Relaxed structures: BaFe2As2

One point defect at a time was put into BaFe2As2: Fe vacancy; As vacancy; Ba vacancy. The perfect cell has 25 atoms. Its lattice was held, and the atoms relaxed.

BaFe2As2 (I4/mmm), relaxed in PBE (Quantum ESPRESSO) (doubtful):
{"group": "I4/mmm", "cell": {"a": 3.968, "c": 12.637}, "sites": [["As", "4e", 0, 0, 0.3458], ["Ba", "2a", 0, 0, 0], ["Fe", "4d", 0, 0.5, 0.25]]}

A neutral Ba vacancy in BaFe2As2 (I4/mmm), 25-atom cell, relaxed in PBE (Quantum ESPRESSO) (doubtful):
{"group": "I4/m", "cell": {"a": 8.872, "c": 12.637}, "sites": [["As", "4e", 0, 0, 0.3478], ["As", "16i", 0.0991, 0.2988, 0.1546], ["Ba", "8h", 0.1174, 0.3067, 0.5], ["Fe", "4d", 0, 0.5, 0.25], ["Fe", "16i", 0.0999, 0.8002, 0.2517]]}
